Computed properties of PdPtAuZn (P4/mmm)

This crystal was built from Ni2AuZn (P4/mmm) by replacing Ni by Pd, then making a 1 + 1 superlattice of Pd and Pt (001) planes.

Structure relaxed by r2SCAN in our DFT code. Relaxed separately: the hybrid HSE06 (our DFT code), PBEsol (our DFT code) and the machine-learned potential PET-MAD-S 1.6.

Computing times, on virtual CPUs of a shared AMD EPYC server
Method | k-points | One run
r2SCAN (our DFT code) | 9×9×5 | 59 s on 1 CPU
r2SCAN (VASP) | 9×9×5 | not given
PBEsol (our DFT code) | 9×9×5 | 38 s on 1 CPU
v2-sregTM (VASP) | 9×9×5 | not given
r2SCAN+rVV10 (VASP) | 9×9×5 | not given
HSE06 (our DFT code) | 9×9×5 | 55 s on 8 CPUs
PET-MAD-S 1.6 | n/a | under 1 s on 1 CPU
One run is the wall time to compute the 8-atom cell from scratch, at fixed geometry with those k-points, plus any analysis of its bands, orbitals and charges, which differs between methods.

HSE06 tends to make a metal's bands too wide and its moments too large, so a GGA is often nearer to measurement. The density of states is a broadened average over interpolated bands, and can be 20% or more from the value at the Fermi level itself.

{"space_group": "P4/mmm (No. 123)", "abc_angstrom": [4, 4, 7.642], "angles": [90, 90, 90], "sites": [["Pt", "2f", 0, 0.5, 0], ["Pd", "2e", 0, 0.5, 0.5], ["Zn", "2h", 0.5, 0.5, 0.2498], ["Au", "2g", 0, 0, 0.2532]]}

Property | r2SCAN | HSE06 | PBEsol | PET-MAD-S 1.6
Formation energy (eV/atom) | −0.314 | −0.393 | −0.290 | −0.349
Volume per atom (Å³) | 15.28 | 15.39 | 14.96 | 15.30
Bulk modulus (GPa) | n/a | 170 | 194 | 157
Density of states within 0.4 eV of E_F (states/eV per atom) | 0.60 | 0.40 | 0.67 | n/a
Shear modulus (GPa) | n/a | 48 | 50 | 59
Debye temperature from elasticity (K) | n/a | 239 | 244 | 264

It has no band gap in r2SCAN, and the states at the Fermi level are mainly Pd d and Pt d. It has none in HSE06 either.

At 0 K, PBEsol finds no imaginary vibration at the zone centre.